Relaxed structures: HfZrS2Se2

One point defect at a time was put into HfZrS2Se2: Hf vacancy; Se-on-Hf antisite; Zr-on-Hf antisite. The perfect cell has 24 atoms. Its lattice was held, and the atoms relaxed.

HfZrS2Se2 (P21/m), relaxed in HSE06+D3 (VASP):
{"group": "P2_1/m", "cell": {"a": 6.399, "b": 3.697, "c": 12.457, "beta": 90.88}, "sites": [["Hf", "2e", 0.2549, 0.75, 0.2488], ["S", "2e", 0.4095, 0.25, 0.1367], ["S", "2e", 0.4156, 0.25, 0.6362], ["Se", "2e", 0.0844, 0.25, 0.8772], ["Se", "2e", 0.0889, 0.25, 0.3767], ["Zr", "2e", 0.2544, 0.75, 0.7487]]}

HfZrS2Se2 (P21/m), relaxed in rVV10 (our DFT code):
{"group": "P2_1/m", "cell": {"a": 6.482, "b": 3.749, "c": 12.14, "beta": 90.8}, "sites": [["Hf", "2e", 0.2565, 0.75, 0.2474], ["S", "2e", 0.4105, 0.25, 0.1316], ["S", "2e", 0.4163, 0.25, 0.6312], ["Se", "2e", 0.0857, 0.25, 0.8825], ["Se", "2e", 0.089, 0.25, 0.3822], ["Zr", "2e", 0.2528, 0.75, 0.7473]]}

HfZrS2Se2 (P21/m), relaxed in r2SCAN+D3(BJ) (our DFT code):
{"group": "P2_1/m", "cell": {"a": 6.419, "b": 3.711, "c": 12.156, "beta": 90.7}, "sites": [["Hf", "2e", 0.256, 0.75, 0.2481], ["S", "2e", 0.4105, 0.25, 0.1334], ["S", "2e", 0.417, 0.25, 0.6329], ["Se", "2e", 0.0846, 0.25, 0.8799], ["Se", "2e", 0.0886, 0.25, 0.3796], ["Zr", "2e", 0.2532, 0.75, 0.7479]]}

A neutral Hf vacancy in HfZrS2Se2 (P21/m), 24-atom cell, relaxed in HSE06+D3 (VASP):
23
Lattice="-6.3989 3.6968 0.0506 6.3989 3.6968 -0.0506 0.0931 -3.6968 -12.4562" pbc="T T T"
Se -0.456 -2.764 -10.878
Se -0.456 0.915 -10.878
S -3.715 -0.924 -10.66
S 2.678 -0.924 -10.716
Zr -1.571 -0.924 -9.273
Hf -4.703 0.923 -9.256
Hf 1.696 0.925 -9.306
Zr -1.563 2.773 -9.285
S -2.6 0.93 -7.858
S 3.799 0.919 -7.909
Se 0.604 -0.924 -7.695
Se 0.61 2.773 -7.718
Se -0.393 0.979 -4.552
S -3.695 2.773 -4.611
Se -0.393 4.566 -4.552
S 2.931 2.773 -4.494
Zr 1.941 0.81 -3.209
Zr 1.941 4.736 -3.209
Se -0.533 2.773 -3.016
Hf 4.778 2.773 -2.765
S 3.738 4.539 -1.554
S -2.661 4.703 -1.503
Se 0.755 6.469 -1.51

A neutral Hf vacancy in HfZrS2Se2 (P21/m), 24-atom cell, relaxed in rVV10 (our DFT code):
23
Lattice="-6.4816 3.7495 0.0448 6.4816 3.7495 -0.0448 0.085 -3.7495 -12.1401" pbc="T T T"
Se -0.467 -2.797 -10.666
Se -0.467 0.922 -10.666
S 2.709 -0.937 -10.496
S -3.765 -0.937 -10.441
Hf 1.719 0.937 -9.069
Zr -1.598 -0.937 -9.025
Hf -4.762 0.938 -9.024
Zr -1.579 2.812 -9.041
S -2.636 0.946 -7.599
S 3.846 0.928 -7.644
Se 0.611 2.812 -7.45
Se 0.598 -0.937 -7.406
Se -0.399 0.953 -4.524
S -3.711 2.812 -4.534
Se -0.399 4.671 -4.524
S 2.941 2.812 -4.433
Zr 1.955 0.821 -3.132
Zr 1.955 4.803 -3.132
Se -0.585 2.812 -2.937
Hf 4.838 2.812 -2.687
S 3.792 4.612 -1.452
S -2.69 4.761 -1.407
Se 0.754 6.562 -1.401

A neutral Hf vacancy in HfZrS2Se2 (P21/m), 24-atom cell, relaxed in r2SCAN+D3(BJ) (our DFT code):
23
Lattice="-6.4192 3.7112 0.0394 6.4192 3.7112 -0.0394 0.074 -3.7112 -12.1555" pbc="T T T"
Se -0.463 -2.771 -10.648
Se -0.463 0.916 -10.648
S 2.682 -0.928 -10.487
S -3.731 -0.928 -10.44
Hf 1.695 0.928 -9.077
Zr -1.572 2.783 -9.057
Zr -1.586 -0.928 -9.042
Hf -4.724 0.928 -9.037
S 3.801 0.92 -7.67
S -2.619 0.935 -7.63
Se 0.593 -0.928 -7.457
Se 0.604 2.783 -7.492
Se -0.407 0.97 -4.489
S -3.69 2.783 -4.53
Se -0.407 4.597 -4.489
S 2.919 2.783 -4.424
Zr 1.932 0.815 -3.133
Zr 1.932 4.752 -3.133
Se -0.557 2.783 -2.947
Hf 4.784 2.783 -2.693
S 3.738 4.555 -1.472
S -2.681 4.723 -1.433
Se 0.736 6.495 -1.439

A neutral Se-on-Hf antisite in HfZrS2Se2 (P21/m), 24-atom cell, relaxed in HSE06+D3 (VASP):
24
Lattice="-6.3989 3.6968 0.0506 6.3989 3.6968 -0.0506 0.0931 -3.6968 -12.4562" pbc="T T T"
Se -0.529 -2.769 -10.916
Se -0.529 0.92 -10.916
S 2.616 -0.924 -10.77
S -3.776 -0.924 -10.712
Hf 1.63 0.927 -9.358
Zr -1.635 -0.924 -9.311
Hf -4.769 0.921 -9.308
Zr -1.628 2.773 -9.319
S 3.727 0.92 -7.952
S -2.672 0.928 -7.902
Se 0.55 2.773 -7.765
Se 0.546 -0.924 -7.749
Se -0.474 0.952 -4.669
Se -0.474 4.593 -4.669
S -3.803 2.773 -4.603
S 2.81 2.773 -4.532
Se -1.28 2.773 -3.287
Zr 1.822 0.865 -3.147
Zr 1.822 4.68 -3.147
Hf 4.776 2.773 -2.956
S 3.815 4.594 -1.684
Se 0.5 2.773 -1.646
S -2.584 4.648 -1.634
Se 0.657 6.469 -1.524

A neutral Se-on-Hf antisite in HfZrS2Se2 (P21/m), 24-atom cell, relaxed in rVV10 (our DFT code):
24
Lattice="-6.4816 3.7495 0.0448 6.4816 3.7495 -0.0448 0.085 -3.7495 -12.1401" pbc="T T T"
Se -0.553 -2.805 -10.7
Se -0.553 0.93 -10.7
S 2.636 -0.937 -10.56
S -3.83 -0.937 -10.499
Zr -1.666 -0.937 -9.059
Hf -4.835 0.934 -9.083
Hf 1.647 0.94 -9.128
Zr -1.652 2.812 -9.071
S 3.76 0.931 -7.686
S -2.722 0.944 -7.641
Se 0.539 -0.937 -7.467
Se 0.544 2.812 -7.501
Se -0.471 0.914 -4.647
Se -0.471 4.71 -4.647
S -3.818 2.812 -4.541
S 2.829 2.812 -4.473
Se -1.319 2.812 -3.239
Zr 1.839 0.889 -3.062
Zr 1.839 4.735 -3.062
Hf 4.842 2.812 -2.87
S 3.86 4.663 -1.577
Se 0.539 2.812 -1.519
S -2.622 4.71 -1.532
Se 0.657 6.562 -1.414

A neutral Se-on-Hf antisite in HfZrS2Se2 (P21/m), 24-atom cell, relaxed in r2SCAN+D3(BJ) (our DFT code):
24
Lattice="-6.4192 3.7112 0.0394 6.4192 3.7112 -0.0394 0.074 -3.7112 -12.1555" pbc="T T T"
Se -0.543 -2.778 -10.684
Se -0.543 0.922 -10.684
S -3.794 -0.928 -10.495
S 2.614 -0.928 -10.548
Zr -1.651 -0.928 -9.078
Hf -4.794 0.925 -9.094
Hf 1.625 0.93 -9.134
Zr -1.642 2.783 -9.089
S -2.699 0.933 -7.674
S 3.721 0.922 -7.713
Se 0.535 -0.928 -7.515
Se 0.54 2.783 -7.542
Se -0.489 0.938 -4.605
Se -0.489 4.628 -4.605
S -3.764 2.783 -4.516
S 2.796 2.783 -4.462
Se -1.32 2.783 -3.203
Zr 1.805 0.879 -3.069
Zr 1.805 4.688 -3.069
Hf 4.792 2.783 -2.893
Se 0.514 2.783 -1.551
S 3.825 4.624 -1.614
S -2.594 4.654 -1.575
Se 0.639 6.495 -1.453

A neutral Zr-on-Hf antisite in HfZrS2Se2 (P21/m), 24-atom cell, relaxed in HSE06+D3 (VASP):
24
Lattice="-6.3989 3.6968 0.0506 6.3989 3.6968 -0.0506 0.0931 -3.6968 -12.4562" pbc="T T T"
Se -0.459 -2.773 -10.922
Se -0.459 0.924 -10.922
S 2.7 -0.924 -10.774
S -3.699 -0.924 -10.724
Hf 1.704 0.924 -9.371
Zr -1.555 -0.924 -9.314
Hf -4.695 0.924 -9.32
Zr -1.555 2.773 -9.313
S 3.798 0.924 -7.954
S -2.601 0.924 -7.904
Se 0.627 -0.924 -7.769
Se 0.627 2.773 -7.769
Se -0.527 0.915 -4.695
Se -0.527 4.63 -4.695
S 2.694 2.773 -4.557
S -3.724 2.773 -4.508
Zr 1.651 0.923 -3.145
Zr -1.603 2.773 -3.079
Hf 4.786 2.773 -3.138
Zr 1.651 4.623 -3.145
S -2.617 4.641 -1.674
S 3.782 4.601 -1.724
Se 0.568 2.773 -1.524
Se 0.553 6.469 -1.535

A neutral Zr-on-Hf antisite in HfZrS2Se2 (P21/m), 24-atom cell, relaxed in rVV10 (our DFT code):
24
Lattice="-6.4816 3.7495 0.0448 6.4816 3.7495 -0.0448 0.085 -3.7495 -12.1401" pbc="T T T"
Se -0.48 -2.812 -10.711
Se -0.48 0.937 -10.711
S 2.735 -0.937 -10.562
S -3.747 -0.937 -10.518
Zr -1.575 -0.937 -9.062
Hf -4.755 0.937 -9.104
Hf 1.726 0.937 -9.149
Zr -1.576 2.812 -9.061
S 3.837 0.937 -7.69
S -2.644 0.937 -7.645
Se 0.63 -0.937 -7.505
Se 0.629 2.812 -7.505
Se -0.54 0.931 -4.641
Se -0.54 4.693 -4.641
S -3.772 2.812 -4.456
S 2.73 2.812 -4.499
Zr 1.666 0.934 -3.08
Zr 1.666 4.691 -3.08
Zr -1.628 2.812 -2.985
Hf 4.838 2.812 -3.038
S -2.66 4.705 -1.571
S 3.821 4.668 -1.615
Se 0.574 2.812 -1.422
Se 0.566 6.562 -1.43

A neutral Zr-on-Hf antisite in HfZrS2Se2 (P21/m), 24-atom cell, relaxed in r2SCAN+D3(BJ) (our DFT code):
24
Lattice="-6.4192 3.7112 0.0394 6.4192 3.7112 -0.0394 0.074 -3.7112 -12.1555" pbc="T T T"
Se -0.478 -2.783 -10.693
Se -0.478 0.928 -10.693
S 2.7 -0.928 -10.551
S -3.719 -0.928 -10.512
Hf 1.698 0.928 -9.151
Zr -1.571 -0.928 -9.082
Hf -4.721 0.928 -9.111
Zr -1.572 2.783 -9.082
S -2.629 0.928 -7.677
S 3.79 0.928 -7.716
Se 0.616 -0.928 -7.546
Se 0.615 2.783 -7.546
Se -0.536 0.919 -4.617
Se -0.536 4.648 -4.617
S 2.704 2.783 -4.483
S -3.736 2.783 -4.445
Zr 1.649 0.926 -3.075
Zr 1.649 4.641 -3.075
Zr -1.615 2.783 -2.999
Hf 4.794 2.783 -3.047
S 3.783 4.619 -1.636
S -2.636 4.659 -1.596
Se 0.566 2.783 -1.454
Se 0.552 6.495 -1.463
